Sr6Se3TeS2 (C2/m)

This crystal was derived from Ba2SeTe (P4/mmm) by replacing 66.7% of the Te by S in an ordered pattern, then replacing Ba by Sr.

We optimised the atoms and lattice with plane-wave HSE06 in our DFT code, keeping the symmetry. We then ran mBJ (VASP) on the result. For comparison we relaxed it with r2SCAN (our DFT code) and the machine-learned potential PET-OMAD-S.

Computing times, on virtual CPUs of a shared AMD EPYC server
Method | k-points | One run
HSE06 (our DFT code) | 3×3×2 | 68 s on 2 CPUs
r2SCAN (our DFT code) | 5×5×3 | 1.7 min on 1 CPU
mBJ (VASP) | 5×5×3 | not given
r2SCAN0 (VASP) | 3×3×2 | not given
PET-OMAD-S | n/a | under 1 s on 1 CPU
One run is the wall time to compute the 12-atom cell from scratch, at fixed geometry with those k-points, plus any analysis of its bands, orbitals and charges, which differs between methods. Semilocal runs correct the energies, forces and stresses of HSE06 (our DFT code) for a coarse k-mesh, and a single run's time leaves them out.

Spin-orbit coupling is left out of the properties listed below, though the crystal holds Te. The formation energy's elemental references include the S8 molecule. The HSE06 k-mesh is coarse, which can put its gap about 0.05 eV off.

Property | Method and value
Band gap (eV) | HSE06 gives 2.96, r2SCAN gives 2.55, mBJ gives 3.02
Formation energy (eV/atom) | HSE06 gives −2.209, r2SCAN gives −2.332, PET-OMAD-S gives −2.042
Volume per atom (Å³) | HSE06 gives 30.82, r2SCAN gives 30.90, PET-OMAD-S gives 29.71
Bulk modulus (GPa) | PET-OMAD-S gives 41
Harmonic-mean hole mass (m_e) | r2SCAN gives 0.50, mBJ gives 0.61
Shear modulus (GPa) | PET-OMAD-S gives 27

In HSE06 the gap is direct. r2SCAN0 typically makes a semiconductor's gap 0.7 eV too wide. The hybrid r2SCAN0 in the program VASP disagrees on the band gap, giving 3.88 eV.

At 0 K, HSE06 finds no imaginary vibration at the zone centre.

data_Sr6Se3TeS2
_symmetry_space_group_name_H-M 'C2/m'
_symmetry_Int_Tables_number 12
_cell_length_a 13.981
_cell_length_b 6.294
_cell_length_c 8.856
_cell_angle_alpha 90
_cell_angle_beta 108.39
_cell_angle_gamma 90
loop_
_atom_site_label
_atom_site_fract_x
_atom_site_fract_y
_atom_site_fract_z
Se1 0.6674 0 0.3309
Se2 0 0 0
Te1 0 0 0.5
S1 0.3351 0 0.1639
Sr1 0.1762 0 0.3264
Sr2 0 0.5 0
Sr3 0.8272 0 0.152
Sr4 0 0.5 0.5